Monoclinic Ti2HfMoC4 from first principles

The starting structure is that of TiMoC2 (R-3m), with 1/2 of the Mo replaced by Hf in one ordered arrangement.

Method
PBE: plane-wave DFT (VASP), gave the structure
PET-OMat-S: machine-learned potential, relaxed for itself

Computing times, on virtual CPUs of a shared server
Method | k-points | One run
PBE (VASP) | 8×13×8 | 3.8 min on 2 CPUs
LAK (VASP) | 8×13×8 | 3.1 min on 6 CPUs
PET-OMat-S | n/a | under 1 s on 1 CPU
One run is the wall time to compute the 8-atom cell from scratch, at fixed geometry with those k-points, plus any analysis of its bands, orbitals and charges, which differs between methods.

The density of states is a broadened average over interpolated bands, and can be 20% or more from the value at the Fermi level itself. The formation energy's elemental references include diamond-cubic C. The k-mesh alone can make changes of about 3% in the density of states, so its trend here is hardly resolved.

Properties
Property | Method and value
Formation energy (eV/atom) | PBE gives −0.697, PET-OMat-S gives −0.695
Volume per atom (Å³) | PBE gives 10.77, PET-OMat-S gives 10.75
Bulk modulus (GPa) | PET-OMat-S gives 265
Density of states at E_F (states/eV per atom) | PBE gives 0.39

It has no band gap in PBE, and the states at the Fermi level are mainly Mo d and Ti d.

Stability
At 0 K, PET-OMat-S finds no imaginary vibration in a supercell of 64 atoms.

Structure
{"space_group": "P2/m (No. 10)", "abc_angstrom": [5.398, 3.122, 5.416], "angles": [90, 109.25, 90], "sites": [["C", "2m", 0.2408, 0, 0.7404], ["C", "2n", 0.2456, 0.5, 0.2551], ["Ti", "1a", 0, 0, 0], ["Ti", "1f", 0, 0.5, 0.5], ["Mo", "1g", 0.5, 0, 0.5], ["Hf", "1e", 0.5, 0.5, 0]]}